Relaxed structures: Y8CuAs3Te4

In Y8CuAs3Te4, one Te atom in 8 (site 1 of 2) was replaced by P or Se. All runs used one cell of 32 atoms, in which the atoms and the lattice relaxed.

Y8CuAs3Te4 (R-3m), relaxed in r2SCAN (VASP):
{"group": "R-3m", "cell": {"a": 8.405, "c": 21.12}, "sites": [["As", "9e", 0, 0.5, 0], ["Cu", "3a", 0, 0, 0], ["Te", "3b", 0, 0, 0.5], ["Te", "9d", 0, 0.5, 0.5], ["Y", "6c", 0, 0, 0.261], ["Y", "18h", 0.0063, 0.5031, 0.7396]]}

Y8CuAs3Te4 (R-3m), relaxed in PBEsol (VASP):
{"group": "R-3m", "cell": {"a": 8.291, "c": 20.817}, "sites": [["As", "9e", 0, 0.5, 0], ["Cu", "3a", 0, 0, 0], ["Te", "3b", 0, 0, 0.5], ["Te", "9d", 0, 0.5, 0.5], ["Y", "6c", 0, 0, 0.2605], ["Y", "18h", 0.0035, 0.5017, 0.7405]]}

Y8CuAs3Te4 (R-3m), relaxed in BEEF-vdW (VASP):
{"group": "R-3m", "cell": {"a": 8.438, "c": 21.16}, "sites": [["As", "9e", 0, 0.5, 0], ["Cu", "3a", 0, 0, 0], ["Te", "3b", 0, 0, 0.5], ["Te", "9d", 0, 0.5, 0.5], ["Y", "6c", 0, 0, 0.2613], ["Y", "18h", 0.0038, 0.5019, 0.7398]]}

P substituting for Te (site 1 of 2) in Y8CuAs3Te4 (R-3m), 1 in 8, relaxed in r2SCAN (VASP):
{"group": "R-3m", "cell": {"a": 8.396, "c": 41.602}, "sites": [["As", "18h", 0.0002, 0.5001, 0.7505], ["Cu", "6c", 0, 0, 0.2474], ["P", "3b", 0, 0, 0.5], ["Te", "3a", 0, 0, 0], ["Te", "9d", 0, 0.5, 0.5], ["Te", "9e", 0, 0.5, 0], ["Y", "6c", 0, 0, 0.1201], ["Y", "6c", 0, 0, 0.381], ["Y", "18h", 0.0062, 0.5031, 0.381], ["Y", "18h", 0.0222, 0.5111, 0.124]]}

P substituting for Te (site 1 of 2) in Y8CuAs3Te4 (R-3m), 1 in 8, relaxed in PBEsol (VASP):
{"group": "R-3m", "cell": {"a": 8.277, "c": 41.109}, "sites": [["As", "18h", 0, 0.5, 0.7495], ["Cu", "6c", 0, 0, 0.2532], ["P", "3a", 0, 0, 0], ["Te", "3b", 0, 0, 0.5], ["Te", "9d", 0, 0.5, 0.5], ["Te", "9e", 0, 0.5, 0], ["Y", "6c", 0, 0, 0.1191], ["Y", "6c", 0, 0, 0.3797], ["Y", "18h", 0.0029, 0.5015, 0.8806], ["Y", "18h", 0.0248, 0.5124, 0.6245]]}

P substituting for Te (site 1 of 2) in Y8CuAs3Te4 (R-3m), 1 in 8, relaxed in BEEF-vdW (VASP):
{"group": "R-3m", "cell": {"a": 8.42, "c": 41.748}, "sites": [["As", "18h", 0.0003, 0.5001, 0.2505], ["Cu", "6c", 0, 0, 0.2535], ["P", "3a", 0, 0, 0], ["Te", "3b", 0, 0, 0.5], ["Te", "9d", 0, 0.5, 0.5], ["Te", "9e", 0, 0.5, 0], ["Y", "6c", 0, 0, 0.1186], ["Y", "6c", 0, 0, 0.38], ["Y", "18h", 0.0033, 0.5016, 0.881], ["Y", "18h", 0.0276, 0.5138, 0.6245]]}

Se substituting for Te (site 1 of 2) in Y8CuAs3Te4 (R-3m), 1 in 8, relaxed in r2SCAN (VASP):
{"group": "R-3m", "cell": {"a": 8.39, "c": 41.876}, "sites": [["As", "18h", 0.0003, 0.5002, 0.7496], ["Cu", "6c", 0, 0, 0.2515], ["Se", "3a", 0, 0, 0], ["Te", "3b", 0, 0, 0.5], ["Te", "9d", 0, 0.5, 0.5], ["Te", "9e", 0, 0.5, 0], ["Y", "6c", 0, 0, 0.1194], ["Y", "6c", 0, 0, 0.3803], ["Y", "18h", 0.0048, 0.5024, 0.6214], ["Y", "18h", 0.0074, 0.5037, 0.8808]]}

Se substituting for Te (site 1 of 2) in Y8CuAs3Te4 (R-3m), 1 in 8, relaxed in PBEsol (VASP):
{"group": "R-3m", "cell": {"a": 8.276, "c": 41.323}, "sites": [["As", "18h", 0.0002, 0.5001, 0.7496], ["Cu", "6c", 0, 0, 0.252], ["Se", "3a", 0, 0, 0], ["Te", "3b", 0, 0, 0.5], ["Te", "9d", 0, 0.5, 0.5], ["Te", "9e", 0, 0.5, 0], ["Y", "6c", 0, 0, 0.1195], ["Y", "6c", 0, 0, 0.3801], ["Y", "18h", 0.0043, 0.5021, 0.8804], ["Y", "18h", 0.0101, 0.5051, 0.6222]]}

Se substituting for Te (site 1 of 2) in Y8CuAs3Te4 (R-3m), 1 in 8, relaxed in BEEF-vdW (VASP):
{"group": "R-3m", "cell": {"a": 8.422, "c": 41.984}, "sites": [["As", "18h", 0.0002, 0.5001, 0.2496], ["Cu", "6c", 0, 0, 0.2481], ["Se", "3b", 0, 0, 0.5], ["Te", "3a", 0, 0, 0], ["Te", "9d", 0, 0.5, 0.5], ["Te", "9e", 0, 0.5, 0], ["Y", "6c", 0, 0, 0.1196], ["Y", "6c", 0, 0, 0.3808], ["Y", "18h", 0.0054, 0.5027, 0.3807], ["Y", "18h", 0.0083, 0.5042, 0.1216]]}
